Relaxed structures from a DFT study of Ca on In's site in ZnInGaO4 (R3m)

They can include metastable forms and reference structures, such as a clean host or a free molecule. Learned potentials proposed many of the starting structures, and made any amorphous part.

A periodic cell (CaGa9In8O36Zn9, charge -1), relaxed in r2SCAN:
63
Lattice="-4.966 -8.6013 0 4.966 -8.6013 0 -1.6553 -4.7785 8.5883" pbc="T T T"
Zn -1.651 -14.34 0.002
Zn 1.66 -8.605 0.001
O 1.651 -12.422 0.538
O -1.643 -6.698 0.547
O 1.655 -6.691 0.547
O 0.012 -3.832 0.545
O -0.007 -15.306 0.58
O -1.654 -12.426 0.556
O -3.313 -9.557 0.565
O 0.002 -9.559 0.557
O 3.319 -9.544 0.58
Ga 0.003 -15.28 2.549
O -1.668 -14.331 2.481
O 1.675 -14.332 2.471
Ga -1.655 -12.426 2.526
Ga 1.66 -12.426 2.514
O -3.31 -11.482 2.478
O 0.004 -11.469 2.508
O 3.318 -11.486 2.469
Ga -3.297 -9.564 2.546
Ga 0.002 -9.554 2.526
Ga 3.303 -9.564 2.548
O -1.642 -8.594 2.478
O 1.646 -8.591 2.482
Ga -1.646 -6.689 2.514
Ga 1.654 -6.688 2.516
O 0.004 -5.736 2.482
Ga 0.004 -3.83 2.512
O 0.006 -17.205 2.561
O 0.004 -15.156 4.447
O -3.193 -9.625 4.449
O 3.197 -9.627 4.447
O -3.324 -15.284 4.456
O -4.966 -12.437 4.454
O -1.656 -12.425 4.473
O 1.663 -12.428 4.467
O 0.001 -9.554 4.472
O -1.643 -6.683 4.457
Ca 0.002 -17.203 5.546
In -1.656 -14.336 5.549
In 0.006 -11.469 5.539
In 1.657 -8.601 5.548
In -0.001 -5.73 5.544
In 1.657 -14.335 5.554
In -3.316 -11.468 5.554
In 3.313 -11.469 5.554
In -1.658 -8.598 5.554
O -1.772 -16.178 6.633
O -3.315 -13.381 6.609
O -0.001 -13.361 6.626
O -4.968 -10.646 6.649
O -1.64 -10.521 6.614
O 1.642 -10.519 6.627
O -3.194 -7.575 6.648
O -0.001 -7.638 6.607
O -1.654 -4.779 6.615
Zn -1.664 -16.244 8.561
Zn -3.309 -13.386 8.576
Zn -4.97 -10.531 8.581
Zn -1.652 -10.517 8.572
Zn -3.297 -7.635 8.58
Zn 0.005 -7.645 8.575
Zn -1.653 -4.781 8.585

A periodic cell (CaGa9In8O36Zn9, charge +1), relaxed in r2SCAN:
63
Lattice="-4.966 -8.6013 0 4.966 -8.6013 0 -1.6553 -4.7785 8.5883" pbc="T T T"
Zn 1.649 -8.605 0.019
Zn 0.059 -11.533 0.122
Zn 1.628 -14.268 0.155
O -1.663 -12.441 0.523
O -0.016 -9.612 0.482
O -3.317 -9.543 0.537
O -1.664 -6.64 0.515
O -0.023 -15.311 0.577
O 1.755 -12.369 0.641
O 3.345 -9.541 0.568
O 1.614 -6.685 0.557
O 0.024 -3.833 0.554
O -1.624 -8.564 2.412
O 1.621 -8.593 2.442
Ga -0.007 -15.264 2.519
O -1.687 -14.335 2.489
O 1.672 -14.334 2.466
Ga -1.646 -12.427 2.458
O -3.298 -11.48 2.491
O 0.014 -11.471 2.464
Ga -3.269 -9.558 2.484
Ga -0.009 -9.563 2.507
Ga 3.298 -9.567 2.508
Ga -1.638 -6.667 2.528
Ga 1.654 -6.7 2.521
Ga 0.02 -3.804 2.517
O 0.025 -17.196 2.649
Ga 1.695 -12.411 2.569
O 3.36 -11.481 2.559
O 0.03 -5.708 2.622
O -0.011 -15.073 4.439
O -1.6 -12.403 4.398
O -3.106 -9.654 4.408
O 3.141 -9.615 4.401
O 1.63 -12.447 4.484
O -0.032 -9.567 4.454
O -1.639 -6.672 4.477
O -3.21 -15.344 4.555
O -4.942 -12.305 4.566
Ca 0.087 -17.161 5.172
In -1.624 -14.228 5.44
In -3.194 -11.484 5.407
In -0.02 -11.478 5.535
In 3.223 -11.432 5.511
In 1.618 -8.689 5.536
In 0.015 -5.716 5.527
In 1.672 -14.325 5.597
In -1.633 -8.577 5.572
O -0.042 -13.399 6.635
O -3.271 -13.347 6.571
O 1.537 -10.579 6.619
O -1.699 -10.526 6.595
O -3.23 -7.6 6.602
O 0.064 -7.629 6.601
O -1.616 -4.709 6.593
O -0.696 -18.502 6.879
O -1.463 -17.181 6.877
Zn -1.651 -10.498 8.548
Zn -3.265 -7.633 8.538
Zn -1.648 -4.768 8.549
Zn -3.298 -13.353 8.573
Zn 1.63 -10.539 8.572
Zn 0.004 -7.641 8.569

A periodic cell (CaGa25In24O100Zn25, charge -1), relaxed in r2SCAN:
175
Lattice="-8.2766 -4.7785 8.5883 0 9.557 8.5883 -8.2766 4.7785 -8.5883" pbc="T T T"
Zn -8.277 4.779 -8.575
Ga -9.946 3.815 -6.039
Ga -6.607 3.815 -6.04
O -8.276 4.778 -6.017
Ga -8.276 6.706 -6.039
O -10.049 3.757 -4.135
O -6.505 3.756 -4.134
O -8.278 6.825 -4.135
In -13.243 1.913 -3.03
In -9.932 1.91 -3.031
In -6.623 1.909 -3.031
In -3.311 1.912 -3.031
In -11.591 4.781 -3.032
Ca -8.277 4.779 -3.047
In -4.964 4.782 -3.031
In -9.935 7.648 -3.031
In -6.62 7.648 -3.031
In -8.278 10.513 -3.03
O -11.608 2.857 -1.964
O -4.947 2.857 -1.964
O -8.278 8.626 -1.964
O -8.277 2.737 -1.948
O -10.047 5.801 -1.95
O -6.509 5.801 -1.948
Zn -13.243 0 0.001
Zn -3.311 0 0.001
Zn -11.585 2.87 -0.006
Zn -8.277 2.854 -0.019
Zn -4.969 2.87 -0.006
Zn -1.655 2.868 0.001
Zn -9.94 5.739 -0.022
Zn -6.61 5.741 -0.019
Zn -8.278 8.598 -0.006
Zn -6.621 11.47 0.001
O -8.277 4.779 0.548
O -13.241 1.914 0.552
O -9.937 1.905 0.565
O -6.616 1.904 0.565
O -3.314 1.914 0.552
O -11.596 4.78 0.565
O -4.957 4.778 0.565
O -9.937 7.653 0.565
O -6.618 7.654 0.565
O -8.277 10.511 0.552
Ga -11.585 -0.953 2.53
Ga -8.276 -0.957 2.527
Ga -4.968 -0.954 2.53
O -13.225 0.011 2.484
O -9.927 -0.001 2.509
O -6.626 -0.001 2.509
O -3.328 0.011 2.485
Ga -13.235 1.916 2.523
Ga -9.93 1.912 2.526
Ga -6.623 1.912 2.526
Ga -3.318 1.916 2.523
O -14.88 2.878 2.484
O -11.578 2.873 2.504
O -8.276 2.869 2.506
O -4.975 2.872 2.506
O -1.673 2.878 2.485
Ga -14.895 4.78 2.53
Ga -11.585 4.78 2.525
Ga -8.276 4.779 2.517
Ga -4.967 4.78 2.525
Ga -1.658 4.78 2.53
O -13.24 5.739 2.509
O -9.929 5.733 2.51
O -6.623 5.733 2.506
O -3.312 5.739 2.509
Ga -13.244 7.646 2.527
Ga -9.932 7.643 2.525
Ga -6.621 7.644 2.525
Ga -3.309 7.646 2.527
O -11.59 8.597 2.509
O -8.277 8.591 2.504
O -4.962 8.598 2.509
Ga -11.587 10.51 2.53
Ga -8.277 10.504 2.523
Ga -4.966 10.51 2.53
O -9.932 11.448 2.484
O -6.621 11.448 2.484
O -11.57 -0.957 4.48
O -8.277 -0.961 4.478
O -4.985 -0.957 4.48
O -13.226 1.923 4.464
O -9.927 1.913 4.474
O -6.628 1.913 4.475
O -3.33 1.923 4.465
O -14.892 4.797 4.48
O -11.585 4.784 4.474
O -8.277 4.779 4.474
O -4.97 4.784 4.474
O -1.663 4.797 4.48
O -13.249 7.65 4.478
O -9.935 7.642 4.474
O -6.62 7.641 4.474
O -3.306 7.65 4.478
O -11.6 10.499 4.48
O -8.278 10.493 4.464
O -4.956 10.499 4.48
In -11.588 2.869 5.548
In -8.277 2.869 5.547
In -4.968 2.869 5.549
In -9.932 5.735 5.546
In -6.623 5.734 5.547
In -8.278 8.602 5.548
In -8.278 -2.869 5.56
In -9.927 -0.001 5.552
In -6.628 -0.001 5.552
In -13.242 5.741 5.552
In -3.313 5.741 5.552
In -14.901 8.604 5.559
In -11.592 8.598 5.551
In -4.963 8.598 5.552
In -1.654 8.604 5.56
O -9.925 -1.913 6.619
O -6.63 -1.913 6.62
O -11.561 0.96 6.609
O -8.278 0.96 6.612
O -4.993 0.96 6.609
O -13.228 3.845 6.609
O -9.929 3.826 6.611
O -6.626 3.826 6.611
O -3.328 3.845 6.609
O -14.897 6.699 6.619
O -11.586 6.69 6.612
O -8.278 6.687 6.61
O -4.97 6.689 6.612
O -1.658 6.699 6.62
O -9.943 9.534 6.609
O -6.612 9.533 6.608
O -13.249 9.553 6.619
O -3.306 9.553 6.619
Zn -6.623 -1.91 8.59
Zn -11.589 0.957 8.573
Zn -8.277 0.959 8.579
Zn -4.964 0.957 8.573
Zn -13.244 3.821 8.573
Zn -9.932 3.824 8.577
Zn -6.622 3.824 8.577
Zn -3.31 3.821 8.573
Zn -11.586 6.689 8.579
Zn -8.277 6.69 8.577
Zn -4.968 6.689 8.579
Zn -1.657 6.691 8.589
Zn -9.931 9.559 8.573
Zn -6.623 9.559 8.573
O -9.93 0.008 9.144
O -6.623 0.009 9.144
O -11.585 2.869 9.145
O -8.277 2.871 9.147
O -4.97 2.87 9.144
O -13.236 5.732 9.144
O -9.93 5.734 9.146
O -6.625 5.734 9.147
O -3.319 5.732 9.143
O -11.582 8.597 9.144
O -8.277 8.599 9.145
O -4.972 8.597 9.144
O -8.277 -2.87 9.16
O -14.901 8.604 9.159
O -1.653 8.604 9.159
O -8.276 0.958 11.097
Ga -8.276 2.867 11.118
O -9.93 3.824 11.097
O -6.622 3.824 11.097
Ga -9.932 5.735 11.118
Ga -6.621 5.735 11.118
O -11.585 6.689 11.097
O -8.276 6.688 11.097
O -4.967 6.689 11.097
O -8.278 2.871 13.069
O -9.93 5.733 13.069
O -6.625 5.734 13.069
O -8.277 4.779 15.213

A periodic cell (CaGa9In8O36Zn9, charge +1), relaxed in HSE06:
63
Lattice="-4.966 -8.6013 0 4.966 -8.6013 0 -1.6553 -4.7785 8.5883" pbc="T T T"
Zn 1.641 -8.602 0.006
Zn 0.059 -11.537 0.128
Zn 1.621 -14.269 0.165
O -1.663 -12.437 0.532
O -0.017 -9.612 0.487
O -3.319 -9.542 0.545
O -1.668 -6.648 0.521
O 0.022 -3.833 0.546
O -0.026 -15.308 0.596
O 1.753 -12.372 0.649
O 3.333 -9.541 0.573
O 1.619 -6.684 0.553
O -1.628 -8.565 2.43
Ga -0.009 -15.269 2.53
O -1.686 -14.33 2.504
O 1.675 -14.34 2.478
Ga -1.645 -12.424 2.453
O -3.299 -11.479 2.498
O 0.017 -11.467 2.468
Ga -3.275 -9.554 2.488
Ga -0.009 -9.556 2.507
Ga 3.293 -9.57 2.504
O 1.619 -8.585 2.452
Ga -1.63 -6.668 2.529
Ga 1.658 -6.695 2.512
Ga 0.024 -3.805 2.503
Ga 1.7 -12.415 2.57
O 3.367 -11.486 2.557
O 0.037 -5.705 2.619
O 0.018 -17.199 2.662
O -0.009 -15.102 4.448
O -1.592 -12.397 4.394
O -3.135 -9.638 4.416
O 3.145 -9.622 4.394
O 1.633 -12.447 4.483
O -0.033 -9.567 4.455
O -1.62 -6.663 4.476
O -3.204 -15.346 4.561
O -4.943 -12.3 4.572
Ca 0.077 -17.166 5.188
In -1.624 -14.222 5.424
In -3.189 -11.485 5.394
In -0.015 -11.475 5.541
In 3.225 -11.436 5.508
In 1.618 -8.691 5.523
In 0.022 -5.713 5.542
In 1.678 -14.328 5.588
In -1.633 -8.574 5.564
O -0.04 -13.403 6.613
O -3.265 -13.345 6.557
O 1.543 -10.577 6.607
O -1.701 -10.526 6.584
O -3.219 -7.593 6.59
O 0.068 -7.633 6.591
O -1.618 -4.709 6.592
O -0.707 -18.496 6.876
O -1.459 -17.2 6.872
Zn -1.657 -10.502 8.545
Zn -3.27 -7.633 8.532
Zn -3.3 -13.357 8.57
Zn 3.311 -13.366 8.56
Zn 1.631 -10.532 8.568
Zn 0.003 -7.64 8.566

A periodic cell (CaGa9In8O36Zn9, charge -1), relaxed in HSE06:
63
Lattice="-4.966 -8.6013 0 4.966 -8.6013 0 -1.6553 -4.7785 8.5883" pbc="T T T"
Zn 1.657 -8.602 -0.001
Zn 3.312 -5.736 0
O 1.648 -12.42 0.537
O -1.644 -6.696 0.55
O 0.01 -3.83 0.55
O -0.007 -15.306 0.584
O -1.655 -12.424 0.564
O -3.317 -9.553 0.572
O 0 -9.558 0.564
O 3.32 -9.544 0.584
O 1.654 -6.69 0.553
Ga 0.003 -15.279 2.549
O -1.668 -14.332 2.485
O 1.676 -14.331 2.471
Ga -1.655 -12.427 2.532
Ga 1.661 -12.427 2.517
O -3.309 -11.483 2.484
O 0.005 -11.471 2.515
O 3.318 -11.487 2.471
Ga 0.003 -9.555 2.532
Ga 3.301 -9.565 2.549
O -1.641 -8.594 2.484
O 1.646 -8.591 2.486
Ga -1.646 -6.689 2.515
Ga 1.652 -6.688 2.519
O 0.004 -5.736 2.487
Ga 0.005 -3.831 2.515
O 0.008 -17.206 2.587
Ga -3.294 -9.566 2.55
O 0.004 -15.159 4.448
O 3.198 -9.626 4.448
O -3.321 -15.285 4.458
O -4.964 -12.437 4.455
O -1.655 -12.427 4.479
O 1.663 -12.428 4.472
O -3.194 -9.624 4.453
O 0.003 -9.556 4.479
O -1.643 -6.685 4.456
Ca 0.002 -17.203 5.528
In -1.655 -14.336 5.55
In 0.005 -11.47 5.541
In 1.657 -8.6 5.55
In 0 -5.733 5.538
In 1.658 -14.336 5.551
In -3.313 -11.469 5.554
In 3.314 -11.469 5.551
In -1.655 -8.598 5.554
O -1.762 -16.185 6.621
O -3.316 -13.382 6.599
O 0.001 -13.364 6.619
O -4.969 -10.636 6.632
O -1.639 -10.521 6.609
O 1.643 -10.52 6.619
O -3.204 -7.58 6.632
O 0.001 -7.637 6.599
O -1.653 -4.779 6.6
Zn -1.668 -16.24 8.558
Zn -3.312 -13.384 8.574
Zn -4.97 -10.529 8.573
Zn -1.652 -10.515 8.571
Zn -3.299 -7.635 8.573
Zn 0.003 -7.643 8.574
Zn -1.655 -4.779 8.576

A periodic cell (CaGa9In8O36Zn9, net moment 1 μB), relaxed in HSE06:
63
Lattice="-4.966 -8.6013 0 4.966 -8.6013 0 -1.6553 -4.7785 8.5883" pbc="T T T"
Zn -0.014 -11.462 0.143
O -1.673 -12.442 0.525
O 1.679 -12.438 0.532
O 0.005 -9.536 0.519
O 1.655 -6.691 0.549
O 0 -15.317 0.589
O -3.325 -9.55 0.56
O 3.332 -9.546 0.588
O -1.641 -6.688 0.553
O 0.004 -3.838 0.554
O -0.003 -11.465 2.337
O -1.669 -14.329 2.472
O 1.672 -14.342 2.495
Ga -1.678 -12.44 2.539
Ga 1.69 -12.444 2.515
O -3.303 -11.486 2.455
O 3.323 -11.478 2.496
Ga -3.298 -9.565 2.536
Ga 0.002 -9.532 2.541
O -1.635 -8.601 2.454
O 1.64 -8.594 2.468
Ga -1.639 -6.692 2.51
Ga 1.661 -6.694 2.523
O 0.022 -5.747 2.515
Ga 0.009 -3.836 2.51
O 0.008 -17.208 2.614
Ga 0 -15.288 2.554
Ga 3.307 -9.558 2.554
O -4.953 -12.437 4.446
O 1.629 -12.409 4.445
O -3.187 -9.628 4.44
O -1.637 -6.697 4.447
O -3.274 -15.315 4.49
O -0.03 -15.166 4.471
O -1.628 -12.406 4.457
O -0.001 -9.59 4.458
O 3.185 -9.592 4.471
Ca 0.028 -17.218 5.532
In 1.66 -14.337 5.529
In -3.312 -11.466 5.546
In 3.314 -11.471 5.53
In -1.658 -8.602 5.548
In 0.003 -5.736 5.518
In -1.65 -14.303 5.562
In 0.005 -11.472 5.574
In 1.63 -8.622 5.565
O -3.309 -13.382 6.585
O 0.007 -13.369 6.617
O -4.97 -10.646 6.622
O -1.643 -10.519 6.605
O 1.65 -10.524 6.618
O -3.196 -7.574 6.622
O 0.003 -7.645 6.587
O -1.657 -4.777 6.573
O -1.769 -16.18 6.765
Zn -1.659 -4.777 8.547
Zn -3.336 -13.364 8.563
Zn 0.034 -13.371 8.584
Zn -4.969 -10.544 8.559
Zn -1.649 -10.517 8.566
Zn 1.664 -10.546 8.586
Zn -3.286 -7.628 8.558
Zn -0.026 -7.635 8.566

A periodic cell (CaGa9In8O36Zn9, charge +1), relaxed in DD-RSH-CAM:
63
Lattice="-4.966 -8.6013 0 4.966 -8.6013 0 -1.6553 -4.7785 8.5883" pbc="T T T"
Zn 1.64 -8.602 0.002
Zn 1.612 -14.269 0.19
Zn 0.059 -11.545 0.151
O -1.665 -12.438 0.549
O -0.015 -9.604 0.503
O -1.663 -6.648 0.54
O -0.03 -15.309 0.613
O -3.317 -9.54 0.558
O 3.329 -9.54 0.587
O 1.627 -6.684 0.557
O 0.026 -3.831 0.555
O 1.755 -12.375 0.659
O -1.628 -8.567 2.442
Ga -0.011 -15.274 2.537
O -1.688 -14.329 2.515
O 1.675 -14.339 2.476
Ga -1.645 -12.423 2.454
O -3.3 -11.479 2.503
O 0.019 -11.466 2.452
O 3.37 -11.487 2.549
Ga -3.277 -9.552 2.496
Ga -0.008 -9.555 2.508
Ga 3.293 -9.568 2.511
O 1.618 -8.581 2.458
Ga -1.628 -6.67 2.536
Ga 1.658 -6.694 2.507
Ga 0.023 -3.806 2.502
O 0.017 -17.201 2.648
Ga 1.704 -12.412 2.573
O 0.04 -5.704 2.601
O -0.008 -15.106 4.446
O -1.584 -12.389 4.384
O -3.136 -9.639 4.42
O 3.138 -9.628 4.395
O 1.633 -12.446 4.477
O -0.034 -9.57 4.452
O -1.614 -6.659 4.477
O -3.204 -15.348 4.564
O -4.944 -12.298 4.579
Ca 0.069 -17.172 5.203
In -1.625 -14.209 5.392
In -3.18 -11.49 5.369
In -0.015 -11.473 5.537
In 3.218 -11.437 5.502
In 1.613 -8.696 5.508
In 0.024 -5.712 5.543
In 1.679 -14.323 5.575
In -1.628 -8.576 5.552
O -3.261 -13.345 6.539
O -0.043 -13.399 6.593
O 1.539 -10.578 6.591
O -1.7 -10.53 6.569
O -3.197 -7.58 6.583
O 0.07 -7.633 6.58
O -1.619 -4.708 6.582
O -0.738 -18.492 6.887
O -1.47 -17.227 6.882
Zn -1.658 -10.503 8.543
Zn -3.264 -7.63 8.538
Zn -3.297 -13.355 8.573
Zn 3.308 -13.366 8.563
Zn 1.636 -10.528 8.56
Zn 0.005 -7.639 8.567

A periodic cell (CaGa9In8O36Zn9, charge -1), relaxed in DD-RSH-CAM:
63
Lattice="-4.966 -8.6013 0 4.966 -8.6013 0 -1.6553 -4.7785 8.5883" pbc="T T T"
Zn 1.657 -8.601 0.002
Zn 3.311 -5.737 0.002
O 1.648 -12.421 0.546
O -0.007 -15.305 0.592
O -1.655 -12.425 0.574
O -3.316 -9.553 0.582
O 0.001 -9.557 0.574
O 3.319 -9.544 0.592
O -1.644 -6.696 0.56
O 1.655 -6.69 0.563
O 0.011 -3.83 0.562
Ga 0.002 -15.278 2.548
O -1.669 -14.332 2.486
O 1.676 -14.332 2.471
Ga -1.656 -12.427 2.533
Ga 1.662 -12.427 2.517
O -3.31 -11.484 2.486
O 0.005 -11.471 2.515
O 3.318 -11.487 2.472
Ga 0.002 -9.555 2.533
Ga 3.301 -9.565 2.549
O -1.641 -8.593 2.486
O 1.646 -8.591 2.487
Ga -1.645 -6.689 2.516
Ga 1.651 -6.687 2.52
O 0.003 -5.735 2.489
Ga 0.005 -3.831 2.518
O 0.008 -17.206 2.582
Ga -3.293 -9.567 2.551
O 0.003 -15.153 4.443
O 3.193 -9.627 4.444
O -3.32 -15.285 4.453
O -4.963 -12.438 4.455
O -1.653 -12.428 4.474
O 1.658 -12.426 4.467
O -3.19 -9.625 4.451
O 0.004 -9.559 4.475
O -1.643 -6.685 4.452
Ca 0.002 -17.202 5.528
In -1.659 -14.332 5.547
In 1.662 -14.334 5.547
In 0.001 -11.47 5.542
In 3.311 -11.473 5.547
In 1.651 -8.597 5.548
In 0 -5.738 5.536
In -3.307 -11.472 5.552
In -1.649 -8.598 5.552
O -1.767 -16.181 6.614
O -3.319 -13.383 6.589
O 0.003 -13.365 6.608
O -4.968 -10.644 6.623
O -1.64 -10.518 6.602
O 1.643 -10.519 6.607
O -3.198 -7.576 6.624
O 0 -7.638 6.592
O -1.651 -4.779 6.589
Zn -1.67 -16.239 8.563
Zn -3.311 -13.384 8.577
Zn -4.968 -10.532 8.577
Zn -1.651 -10.515 8.576
Zn -3.296 -7.635 8.578
Zn 0.003 -7.643 8.579
Zn -1.655 -4.779 8.579

A periodic cell (CaGa9In8O36Zn9, net moment 1 μB), relaxed in DD-RSH-CAM:
63
Lattice="-4.966 -8.6013 0 4.966 -8.6013 0 -1.6553 -4.7785 8.5883" pbc="T T T"
Zn 0.012 -11.475 0.204
O -0.007 -15.306 0.595
O -1.664 -12.432 0.568
O 1.677 -12.437 0.561
O -3.321 -9.552 0.564
O 0.001 -9.546 0.568
O 3.319 -9.546 0.594
O -1.644 -6.693 0.561
O 1.66 -6.693 0.562
O 0.007 -3.833 0.561
O 0.013 -11.475 2.448
Ga 0.003 -15.278 2.542
O -1.67 -14.325 2.509
O 1.674 -14.341 2.5
Ga -1.669 -12.421 2.526
Ga 1.683 -12.44 2.544
O -3.312 -11.482 2.464
O 3.325 -11.482 2.499
Ga -3.288 -9.57 2.526
Ga 3.301 -9.567 2.542
Ga -0.01 -9.547 2.526
O -1.644 -8.594 2.464
O 1.639 -8.595 2.508
Ga -1.643 -6.694 2.519
Ga 1.658 -6.691 2.514
O 0.016 -5.744 2.507
Ga 0.009 -3.832 2.518
O 0.009 -17.208 2.617
O -3.166 -9.641 4.431
O -3.281 -15.31 4.48
O -0.017 -15.167 4.46
O -4.949 -12.44 4.461
O -1.648 -12.372 4.452
O 1.657 -12.426 4.477
O -0.041 -9.589 4.452
O 3.194 -9.605 4.46
O -1.634 -6.697 4.461
Ca 0.071 -17.245 5.389
In -1.641 -14.248 5.436
In 1.587 -8.659 5.436
In 1.664 -14.337 5.544
In 3.316 -11.476 5.544
In 0.002 -5.735 5.525
In -3.316 -11.464 5.558
In 0.008 -11.472 5.562
In -1.662 -8.6 5.558
O -3.283 -13.41 6.57
O -0.011 -13.372 6.596
O -4.974 -10.616 6.61
O -1.641 -10.521 6.604
O 1.644 -10.507 6.596
O 0.041 -7.653 6.57
O -3.225 -7.587 6.61
O -1.648 -4.783 6.584
O -1.822 -16.149 6.721
Zn -3.312 -13.378 8.574
Zn 0.003 -13.38 8.583
Zn -4.963 -10.538 8.568
Zn -1.651 -10.516 8.577
Zn 1.656 -10.517 8.583
Zn -3.288 -7.637 8.568
Zn -0.003 -7.647 8.574
Zn -1.658 -4.777 8.566
